Relaxed structures: TiNi2

In TiNi2, one Ni atom in 24 (site 1 of 2) was replaced by Al or Co. All runs used one cell of 36 atoms, in which the atoms and the lattice relaxed.

TiNi2 (P63/mmc), relaxed in PBEsol (our DFT code):
{"group": "P6_3/mmc", "cell": {"a": 4.684, "c": 7.627}, "sites": [["Ni", "2a", 0, 0, 0], ["Ni", "6h", 0.1683, 0.3367, 0.25], ["Ti", "4f", "1/3", "2/3", 0.5606]]}

TiNi2 (P63/mmc), relaxed in SOGGA (VASP):
{"group": "P6_3/mmc", "cell": {"a": 4.671, "c": 7.606}, "sites": [["Ni", "2a", 0, 0, 0], ["Ni", "6h", 0.1683, 0.3367, 0.25], ["Ti", "4f", "1/3", "2/3", 0.5608]]}

TiNi2 (P63/mmc), relaxed in HSE06 (our DFT code):
{"group": "P6_3/mmc", "cell": {"a": 4.687, "c": 7.685}, "sites": [["Ni", "2a", 0, 0, 0], ["Ni", "6h", 0.1679, 0.3358, 0.75], ["Ti", "4f", "1/3", "2/3", 0.0611]]}

Al substituting for Ni (site 1 of 2) in TiNi2 (P63/mmc), 1 in 24, relaxed in r2SCAN (our DFT code):
{"group": "P-31m", "cell": {"a": 8.171, "c": 7.672}, "sites": [["Al", "1a", 0, 0, 0], ["Ni", "1b", 0, 0, 0.5], ["Ni", "2c", "1/3", "2/3", 0], ["Ni", "2d", "1/3", "2/3", 0.5], ["Ni", "6k", 0, 0.1696, 0.7508], ["Ni", "12l", 0.1651, 0.499, 0.749], ["Ti", "6k", 0, 0.331, 0.4403], ["Ti", "6k", 0, 0.3399, 0.0643]]}

Al substituting for Ni (site 1 of 2) in TiNi2 (P63/mmc), 1 in 24, relaxed in PBEsol (our DFT code):
{"group": "P-31m", "cell": {"a": 8.144, "c": 7.628}, "sites": [["Al", "1a", 0, 0, 0], ["Ni", "1b", 0, 0, 0.5], ["Ni", "2c", "1/3", "2/3", 0], ["Ni", "2d", "1/3", "2/3", 0.5], ["Ni", "6k", 0, 0.1697, 0.2499], ["Ni", "12l", 0.1649, 0.4985, 0.2506], ["Ti", "6k", 0, 0.3313, 0.5594], ["Ti", "6k", 0, 0.3402, 0.9365]]}

Al substituting for Ni (site 1 of 2) in TiNi2 (P63/mmc), 1 in 24, relaxed in SOGGA (VASP):
{"group": "P-31m", "cell": {"a": 8.121, "c": 7.609}, "sites": [["Al", "1a", 0, 0, 0], ["Ni", "1b", 0, 0, 0.5], ["Ni", "2c", "1/3", "2/3", 0], ["Ni", "2d", "1/3", "2/3", 0.5], ["Ni", "6k", 0, 0.1698, 0.7496], ["Ni", "12l", 0.1649, 0.4985, 0.7494], ["Ti", "6k", 0, 0.3314, 0.4402], ["Ti", "6k", 0, 0.3401, 0.0635]]}

Al substituting for Ni (site 1 of 2) in TiNi2 (P63/mmc), 1 in 24, relaxed in HSE06 (our DFT code):
{"group": "P-31m", "cell": {"a": 8.149, "c": 7.686}, "sites": [["Al", "1a", 0, 0, 0], ["Ni", "1b", 0, 0, 0.5], ["Ni", "2c", "1/3", "2/3", 0], ["Ni", "2d", "1/3", "2/3", 0.5], ["Ni", "6k", 0, 0.1693, 0.7536], ["Ni", "12l", 0.165, 0.4992, 0.7481], ["Ti", "6k", 0, 0.3299, 0.439], ["Ti", "6k", 0, 0.3411, 0.0648]]}

Co substituting for Ni (site 1 of 2) in TiNi2 (P63/mmc), 1 in 24, relaxed in r2SCAN (our DFT code):
{"group": "P-31m", "cell": {"a": 8.132, "c": 7.678}, "sites": [["Co", "1a", 0, 0, 0], ["Ni", "1b", 0, 0, 0.5], ["Ni", "2c", "1/3", "2/3", 0], ["Ni", "2d", "1/3", "2/3", 0.5], ["Ni", "6k", 0, 0.1679, 0.7507], ["Ni", "12l", 0.1654, 0.4985, 0.7495], ["Ti", "6k", 0, 0.3316, 0.0589], ["Ti", "6k", 0, 0.3332, 0.4356]]}

Co substituting for Ni (site 1 of 2) in TiNi2 (P63/mmc), 1 in 24, relaxed in PBEsol (our DFT code):
{"group": "P-31m", "cell": {"a": 8.104, "c": 7.635}, "sites": [["Co", "1a", 0, 0, 0], ["Ni", "1b", 0, 0, 0.5], ["Ni", "2c", "1/3", "2/3", 0], ["Ni", "2d", "1/3", "2/3", 0.5], ["Ni", "6k", 0, 0.1683, 0.7507], ["Ni", "12l", 0.1651, 0.4982, 0.7495], ["Ti", "6k", 0, 0.3318, 0.059], ["Ti", "6k", 0, 0.3332, 0.4363]]}

Co substituting for Ni (site 1 of 2) in TiNi2 (P63/mmc), 1 in 24, relaxed in SOGGA (VASP):
{"group": "P-31m", "cell": {"a": 8.082, "c": 7.614}, "sites": [["Co", "1a", 0, 0, 0], ["Ni", "1b", 0, 0, 0.5], ["Ni", "2c", "1/3", "2/3", 0], ["Ni", "2d", "1/3", "2/3", 0.5], ["Ni", "6k", 0, 0.1682, 0.2493], ["Ni", "12l", 0.1651, 0.4982, 0.2505], ["Ti", "6k", 0, 0.3318, 0.9407], ["Ti", "6k", 0, 0.3332, 0.5636]]}

Co substituting for Ni (site 1 of 2) in TiNi2 (P63/mmc), 1 in 24, relaxed in HSE06 (our DFT code):
{"group": "P-31m", "cell": {"a": 8.104, "c": 7.705}, "sites": [["Co", "1a", 0, 0, 0], ["Ni", "1b", 0, 0, 0.5], ["Ni", "2c", "1/3", "2/3", 0], ["Ni", "2d", "1/3", "2/3", 0.5], ["Ni", "6k", 0, 0.1673, 0.7503], ["Ni", "12l", 0.1656, 0.4987, 0.7498], ["Ti", "6k", 0, 0.3308, 0.0604], ["Ti", "6k", 0, 0.3329, 0.4348]]}
